La3ScZn4 (P4/mmm)

The starting structure is a calculated one from the Alexandria database (agm005991117).

We optimised the atoms and lattice with plane-wave r2SCAN in our DFT code, keeping the symmetry. We then ran the hybrid HSE06 (our DFT code) on the result. For comparison we relaxed it with PBEsol (our DFT code) and the machine-learned potential PET-MAD-S 1.6.

Computing times, on virtual CPUs of a shared AMD EPYC server
Method | k-points | One run
r2SCAN (our DFT code) | 10×10×2 | 53 s on 1 CPU
r2SCAN (VASP) | 10×10×2 | not given
PBEsol (our DFT code) | 10×10×2 | 37 s on 1 CPU
HSE06 (our DFT code) | 10×10×2 | 51 s on 6 CPUs
HSE03 (our DFT code) | 10×10×2 | 51 s on 6 CPUs
PET-MAD-S 1.6 | n/a | under 1 s on 1 CPU
One run is the wall time to compute the 8-atom cell from scratch, at fixed geometry with those k-points, plus any analysis of its bands, orbitals and charges, which differs between methods.

HSE06 tends to make a metal's bands too wide and its moments too large, so a GGA is often nearer to measurement. The density of states is a broadened average over interpolated bands, and can be 20% or more from the value at the Fermi level itself.

Tetragonal, P4/mmm (No. 123), with a = 3.583 Å, c = 15.081 Å
Sc 1b (0, 0, 1/2)
Zn 2h (1/2, 1/2, 0.1316), 2h (1/2, 1/2, 0.4068)
La 1a (0, 0, 0), 2g (0, 0, 0.2650)

At 0 K, PBEsol finds no imaginary vibration at the zone centre, though PET-MAD-S 1.6 finds it unstable, with imaginary vibration in a supercell of 32 atoms (down to 27i cm⁻¹).

Property | r2SCAN | HSE06 | PBEsol | PET-MAD-S 1.6
Formation energy (eV/atom) | −0.318 | n/a | −0.278 | −0.322
Volume per atom (Å³) | 24.20 | n/a | 23.06 | 24.01
Bulk modulus (GPa) | n/a | n/a | 57 | 50
Density of states at E_F (states/eV per atom) | 1.04 | 0.90 | 0.99 | n/a
Shear modulus (GPa) | n/a | n/a | 23 | 17
Debye temperature from elasticity (K) | n/a | n/a | 220 | 193
Highest phonon at Γ (cm⁻¹) | n/a | n/a | 187 | 179

It has no band gap in r2SCAN. It has none in HSE06 or HSE03 either.